Relaxed structures: TaNbAl6

In TaNbAl6, one Al atom in 18 (next to 8 Al, 2 Nb and 2 Ta) was replaced by Zn or Ga. All runs used one cell of 24 atoms, in which the atoms and the lattice relaxed.

Zn substituting for Al (next to 8 Al, 2 Nb and 2 Ta) in TaNbAl6 (C2/m), 1 in 18, relaxed in PBEsol (GPAW):
24
Lattice="4.6833 5.7389 -0.0032 -4.6833 5.7389 0.0032 -3.1197 0 6.986" pbc="T T T"
Ta -0.004 3.82 0.008
Ta -0.004 7.658 0.008
Al -2.73 3.825 0.872
Al 1.94 5.739 0.856
Al -2.73 7.653 0.872
Al -0.778 1.907 1.755
Al -0.778 5.739 1.754
Al -0.778 9.571 1.755
Al 1.171 3.825 2.616
Al -3.499 5.739 2.633
Al 1.171 7.652 2.616
Nb -1.556 3.82 3.484
Nb -6.239 5.739 3.5
Nb -1.556 7.658 3.484
Al -4.278 3.833 4.377
Al 0.374 5.739 4.368
Al -4.278 7.645 4.377
Al -2.342 1.92 5.231
Zn -2.342 5.739 5.239
Al -2.342 9.558 5.231
Al -0.401 3.832 6.106
Al -5.056 5.739 6.116
Al -0.401 7.646 6.106
Ta 1.56 5.739 6.978

Ga substituting for Al (next to 8 Al, 2 Nb and 2 Ta) in TaNbAl6 (C2/m), 1 in 18, relaxed in PBEsol (GPAW):
24
Lattice="4.686 5.7402 -0.0032 -4.686 5.7402 0.0032 -3.1216 0 6.9903" pbc="T T T"
Ta 0 0 0
Al -2.734 3.825 0.873
Al 1.959 5.74 0.876
Al -2.734 7.655 0.873
Al -0.78 1.917 1.753
Al -0.781 5.74 1.753
Al -0.78 9.564 1.753
Al 1.17 3.825 2.615
Al -3.522 5.74 2.613
Al 1.17 7.655 2.615
Nb -1.561 0 3.495
Nb -1.565 3.836 3.501
Nb -1.565 7.644 3.501
Al -4.302 3.824 4.37
Al 0.402 5.74 4.372
Al -4.302 7.656 4.37
Al -2.342 1.918 5.237
Ga -2.339 5.74 5.237
Al -2.342 9.563 5.237
Al -0.378 3.824 6.122
Al -5.082 5.74 6.12
Al -0.378 7.657 6.122
Ta -3.118 3.835 6.985
Ta -3.118 7.645 6.985
